Co3Cr4O6F6 (I-43m)

The starting structure is that of Zn3Sb4O6F6 (I-43m), with Sb replaced by Cr, and Zn replaced by Co.

VASP relaxed the atoms and the lattice in PBE+U, with PBE PAW potentials (O, F, Cr_pv, Co), a 520 eV cutoff, Gaussian smearing of 0.05 eV, U = 3.7 eV on Cr d, U = 3.32 eV on Co d and 4×4×4 k-points along the computed cell's own vectors. r2SCAN was run once at that geometry, with no U, from the same starting spins. Its potential for Cr has the 3p shell in the core. The spins are collinear and spin–orbit coupling is left out, so no moment has an orbital part. An atom's moment is the part within a sphere round it, so the atoms' moments needn't add up to the cell's. In a test, such moments on V to Ni lay typically 0.2 to 0.4 μB from measured ordered moments. In a test, a search of spin orders like the one below ended with antiparallel spins for three in four known antiferromagnets, and with parallel ones for seven in eight ferromagnets.

Computing times, on virtual CPUs of a shared Intel Xeon server
Method | k-points | Work | Runs | Total CPU time
PBE+U (VASP) | 4×4×4 | 1 cell of 19 atoms, relaxed | 4 | 7.4 h
r2SCAN (VASP) | 4×4×4 | 1 cell of 19 atoms, fixed geometry | 1 | 35 min
A total includes any relaxation, mostly from another method's geometry, and further runs for band edges, spin states, other properties or references, whose cells and meshes can differ.

A machine-learned potential finds that the relaxed structure, once disturbed, distorts and gains about 244 meV per atom or more. The PBE+U formation energy is against the pure elements, each relaxed by the same method but with no U on Cr or Co. It includes the fitted corrections of Wang et al. (2021) that the Materials Project uses: −0.687 eV for each O, −0.462 eV for each F, −1.999 eV for each Cr and −1.638 eV for each Co. In a test on known compounds, such values lay typically 0.05 eV per atom from measured enthalpies, and over 0.18 in one case of ten. It doesn't show whether the crystal is stable against other compounds.

The crystal is cubic, I-43m (No. 217), with a = 8.175 Å. These and the sites are of the conventional cell, and the computed one has 19 atoms.

Element | Site | Position | Spin moment in PBE+U (μB) | Spin moment in r2SCAN (μB)
O | 12e | 0, 0, 0.2522 | −0.11 | −0.06
F | 12d | 0, 1/4, 1/2 | 0.06 | 0.09
Cr | 8c | 0.3616, 0.3616, 0.3616 | 3.11 | 3.02
Co | 6b | 0, 0, 1/2 | 2.74 | 2.70

Net spin moment of the 19-atom cell: PBE+U gives 21.00 μB, r2SCAN gives 20.98 μB
Formation energy: PBE+U gives −1.919 eV/atom
Volume: PBE+U gives 14.38 Å³ per atom

In PBE+U the state given has parallel spins, and a gap at the computed k-points. Its spins started with sizes of 4 μB on Cr and 4 μB on Co. The crystal was first relaxed from a start with parallel spins, and two other patterns of signs were then tried at that geometry. The first state is the one given. The nearest other had antiparallel spins that don't cancel, with a net moment of 3.00 μB for this cell, and lay 25 meV per atom of Co or Cr above it. An order that wasn't tried may lie lower. The relaxation kept the symmetry of the atoms and their starting spins. Any distortions of under 0.02 Å were then averaged out.